Relaxed structures: Fe3Co5

In Fe3Co5, one Co atom in 20 (site 1 of 5) was replaced by Ni, Ga or Ru. All runs used one cell of 32 atoms, in which the atoms and the lattice relaxed.

Ni substituting for Co (site 1 of 5) in Fe3Co5 (P4mm), 1 in 20, spin-polarized, relaxed in r2SCAN:
{"group": "I4mm", "cell": {"a": 5.637, "c": 22.723}, "sites": [["Co", "2a", 0, 0, 0.1266], ["Co", "2a", 0, 0, 0.6241], ["Co", "2a", 0, 0, 0.7474], ["Co", "4b", 0, 0.5, 0.1249], ["Co", "4b", 0, 0.5, 0.2467], ["Co", "8c", 0.2473, 0.2473, 0.6833], ["Co", "8c", 0.2494, 0.2494, 0.0614], ["Co", "8c", 0.2496, 0.2496, 0.4369], ["Fe", "2a", 0, 0, 0.3744], ["Fe", "2a", 0, 0, 0.5], ["Fe", "2a", 0, 0, 0.875], ["Fe", "2a", 0, 0, 0.9999], ["Fe", "4b", 0, 0.5, 0], ["Fe", "4b", 0, 0.5, 0.3747], ["Fe", "8c", 0.2488, 0.2488, 0.8084], ["Ni", "2a", 0, 0, 0.2471]]}

Ni substituting for Co (site 1 of 5) in Fe3Co5 (P4mm), 1 in 20, spin-polarized, relaxed in PBEsol:
{"group": "I4mm", "cell": {"a": 5.571, "c": 22.389}, "sites": [["Co", "2a", 0, 0, 0.1301], ["Co", "2a", 0, 0, 0.6177], ["Co", "2a", 0, 0, 0.7514], ["Co", "4b", 0, 0.5, 0.1247], ["Co", "4b", 0, 0.5, 0.2473], ["Co", "8c", 0.2354, 0.2354, 0.6838], ["Co", "8c", 0.2424, 0.2424, 0.061], ["Co", "8c", 0.2492, 0.2492, 0.4367], ["Fe", "2a", 0, 0, 0.3744], ["Fe", "2a", 0, 0, 0.5019], ["Fe", "2a", 0, 0, 0.8741], ["Fe", "2a", 0, 0, 0.9983], ["Fe", "4b", 0, 0.5, 0.0004], ["Fe", "4b", 0, 0.5, 0.374], ["Fe", "8c", 0.2483, 0.2483, 0.3092], ["Ni", "2a", 0, 0, 0.2437]]}

Ga substituting for Co (site 1 of 5) in Fe3Co5 (P4mm), 1 in 20, spin-polarized, relaxed in r2SCAN:
{"group": "I4mm", "cell": {"a": 5.645, "c": 22.828}, "sites": [["Co", "2a", 0, 0, 0.1244], ["Co", "2a", 0, 0, 0.6234], ["Co", "2a", 0, 0, 0.7468], ["Co", "4b", 0, 0.5, 0.1244], ["Co", "4b", 0, 0.5, 0.2478], ["Co", "8c", 0.2456, 0.2456, 0.6827], ["Co", "8c", 0.2497, 0.2497, 0.0612], ["Co", "8c", 0.2497, 0.2497, 0.4371], ["Fe", "2a", 0, 0, 0.3744], ["Fe", "2a", 0, 0, 0.4998], ["Fe", "2a", 0, 0, 0.8754], ["Fe", "2a", 0, 0, 0.9997], ["Fe", "4b", 0, 0.5, 0.3757], ["Fe", "4b", 0, 0.5, 0.5], ["Fe", "8c", 0.2459, 0.2459, 0.8096], ["Ga", "2a", 0, 0, 0.2452]]}

Ga substituting for Co (site 1 of 5) in Fe3Co5 (P4mm), 1 in 20, spin-polarized, relaxed in PBEsol:
{"group": "I4mm", "cell": {"a": 5.568, "c": 22.52}, "sites": [["Co", "2a", 0, 0, 0.1258], ["Co", "2a", 0, 0, 0.6196], ["Co", "2a", 0, 0, 0.7508], ["Co", "4b", 0, 0.5, 0.124], ["Co", "4b", 0, 0.5, 0.2495], ["Co", "8c", 0.2372, 0.2372, 0.6837], ["Co", "8c", 0.2459, 0.2459, 0.0602], ["Co", "8c", 0.2496, 0.2496, 0.4368], ["Fe", "2a", 0, 0, 0.3742], ["Fe", "2a", 0, 0, 0.5004], ["Fe", "2a", 0, 0, 0.8735], ["Fe", "2a", 0, 0, 0.9983], ["Fe", "4b", 0, 0.5, 0.3746], ["Fe", "4b", 0, 0.5, 0.4998], ["Fe", "8c", 0.2494, 0.2494, 0.8107], ["Ga", "2a", 0, 0, 0.2432]]}

Ru substituting for Co (site 1 of 5) in Fe3Co5 (P4mm), 1 in 20, spin-polarized, relaxed in r2SCAN:
{"group": "I4mm", "cell": {"a": 5.652, "c": 22.845}, "sites": [["Co", "2a", 0, 0, 0.1247], ["Co", "2a", 0, 0, 0.6227], ["Co", "2a", 0, 0, 0.7471], ["Co", "4b", 0, 0.5, 0.1241], ["Co", "4b", 0, 0.5, 0.2471], ["Co", "8c", 0.2452, 0.2452, 0.6824], ["Co", "8c", 0.2496, 0.2496, 0.0608], ["Co", "8c", 0.2497, 0.2497, 0.4373], ["Fe", "2a", 0, 0, 0.3751], ["Fe", "2a", 0, 0, 0.4998], ["Fe", "2a", 0, 0, 0.8762], ["Fe", "2a", 0, 0, 0], ["Fe", "4b", 0, 0.5, 0], ["Fe", "4b", 0, 0.5, 0.3757], ["Fe", "8c", 0.2459, 0.2459, 0.8099], ["Ru", "2a", 0, 0, 0.2465]]}

Ru substituting for Co (site 1 of 5) in Fe3Co5 (P4mm), 1 in 20, spin-polarized, relaxed in PBEsol:
{"group": "I4mm", "cell": {"a": 5.579, "c": 22.525}, "sites": [["Co", "2a", 0, 0, 0.1295], ["Co", "2a", 0, 0, 0.6149], ["Co", "2a", 0, 0, 0.7528], ["Co", "4b", 0, 0.5, 0.1244], ["Co", "4b", 0, 0.5, 0.2476], ["Co", "8c", 0.2285, 0.2285, 0.6829], ["Co", "8c", 0.2421, 0.2421, 0.0605], ["Co", "8c", 0.249, 0.249, 0.437], ["Fe", "2a", 0, 0, 0.3748], ["Fe", "2a", 0, 0, 0.5012], ["Fe", "2a", 0, 0, 0.875], ["Fe", "2a", 0, 0, 0.9981], ["Fe", "4b", 0, 0.5, 0.0003], ["Fe", "4b", 0, 0.5, 0.3748], ["Fe", "8c", 0.2497, 0.2497, 0.8105], ["Ru", "2a", 0, 0, 0.2434]]}
